Relaxed structures: Mg2CdHgSe4

In Mg2CdHgSe4, a fraction x of the Mg atoms was replaced by Zn. Every composition used one cell of 8 atoms with 2 of these sites, and the atoms and the lattice relaxed.

Mg2CdHgSe4 (I-42m), relaxed in MS-PBEl (VASP):
{"group": "I-42m", "cell": {"a": 6.118, "c": 12.075}, "sites": [["Cd", "2b", 0, 0, 0.5], ["Hg", "2a", 0, 0, 0], ["Mg", "4d", 0, 0.5, 0.25], ["Se", "8i", 0.2489, 0.2489, 0.6308]]}

MgZnCdHgSe4 (I-4), relaxed in PBEsol (our DFT code):
{"group": "I-4", "cell": {"a": 5.957, "c": 11.833}, "sites": [["Cd", "2b", 0, 0, 0.5], ["Hg", "2a", 0, 0, 0], ["Mg", "2c", 0, 0.5, 0.25], ["Se", "8g", 0.239, 0.2575, 0.6339], ["Zn", "2d", 0, 0.5, 0.75]]}

MgZnCdHgSe4 (I-4), relaxed in MS-PBEl (VASP):
{"group": "I-4", "cell": {"a": 6.018, "c": 12.025}, "sites": [["Cd", "2b", 0, 0, 0.5], ["Hg", "2a", 0, 0, 0], ["Mg", "2c", 0, 0.5, 0.25], ["Se", "8g", 0.2407, 0.2574, 0.6339], ["Zn", "2d", 0, 0.5, 0.75]]}

Zn2CdHgSe4 (I-42m), relaxed in MS-PBEl (VASP):
{"group": "I-42m", "cell": {"a": 5.905, "c": 12.037}, "sites": [["Cd", "2b", 0, 0, 0.5], ["Hg", "2a", 0, 0, 0], ["Se", "8i", 0.2492, 0.2492, 0.6371], ["Zn", "4d", 0, 0.5, 0.25]]}

Zn2CdHgSe4 (I-42m), relaxed in rev-vdW-DF2 (CP2K):
{"group": "I-42m", "cell": {"a": 5.931, "c": 12.114}, "sites": [["Cd", "2b", 0, 0, 0.5], ["Hg", "2a", 0, 0, 0], ["Se", "8i", 0.2477, 0.2477, 0.6377], ["Zn", "4d", 0, 0.5, 0.25]]}
